Crystal record: Tb10Mn6In3Al (R3)

The starting structure is that of Ce5Ru3Al2 (R3), with Ce replaced by Tb, Ru replaced by Mn, and the Al on one of its sites replaced by In.

Method
VASP relaxed the atoms and the lattice in PBE, with PBE PAW potentials (Al, Mn_pv, In_d, Tb_3), a 520 eV cutoff, Gaussian smearing of 0.1 eV and 4×4×4 k-points along the computed cell's own vectors. The spins are collinear and spin–orbit coupling is left out, so no moment has an orbital part. An atom's moment is the part within a sphere round it, so the atoms' moments needn't add up to the cell's. In a test, such moments on V to Ni lay typically 0.2 to 0.4 μB from measured ordered moments. In a test, a search of spin orders like the one below ended with antiparallel spins for three in four known antiferromagnets, and with parallel ones for seven in eight ferromagnets.

Computing times, on virtual CPUs of a shared server
Method | k-points | Work | Runs | Total CPU time
PBE (VASP) | 4×4×4 | 1 cell of 20 atoms, relaxed | 9 | 13 h
A total includes any relaxation, mostly from another method's geometry, and further runs for band edges, spin states, other properties or references, whose cells and meshes can differ.

The 4f electrons of Tb are frozen in the core, as in Tb³⁺, so no computed moment includes theirs. By Hund's rules the free ion has 9 μB, from spin and orbit together, and a crystal's field can lower that. The PBE formation energy is against the pure elements, each relaxed by the same method, and has no fitted corrections. In a test on known compounds, such values lay typically 0.05 eV per atom from measured enthalpies, and over 0.18 in one case of ten. It doesn't show whether the crystal is stable against other compounds.

Results
Property | Method and value
Net spin moment of the 20-atom cell, without the 4f electrons of Tb | PBE gives 14.93 μB
Formation energy | PBE gives 0.008 eV/atom
Volume | PBE gives 24.23 Å³ per atom

In PBE the state given has parallel spins, and no gap or one of under 0.1 eV. Its spins started with sizes of 4 μB on Mn. The crystal was first relaxed from a start with parallel spins, and two other patterns of signs were then tried at that geometry. The first state is the one given. The nearest other had antiparallel spins that don't cancel, with a net moment of 9.61 μB for this cell, and lay 52 meV per atom of Mn above it. An order that wasn't tried may lie lower. The relaxation kept the symmetry of the atoms and their starting spins. Any distortions of under 0.02 Å were then averaged out.

Structure
The crystal is trigonal, R3 (No. 146, hexagonal axes), with a = 13.975 Å, c = 8.594 Å. These and the sites are of the conventional cell, and the computed one has 20 atoms.

Element | Site | Position | Spin moment in PBE, without the 4f electrons of Tb (μB)
Al | 3a | 0, 0, 0.0134 | −0.03
Mn | 9b | 0.4655, 0.1671, 0.3148 | 2.90
Mn | 9b | 0.1587, 0.2042, 0.4968 | 3.07
In | 9b | 0.2008, 0.2978, 0.2027 | −0.04
Tb | 9b | 0.1866, 0.0611, 0.2825 | −0.22
Tb | 9b | 0.4082, 0.0896, 0.0010 | −0.33
Tb | 9b | 0.6437, 0.1066, 0.1978 | −0.22
Tb | 3a | 0, 0, 0.6497 | −0.32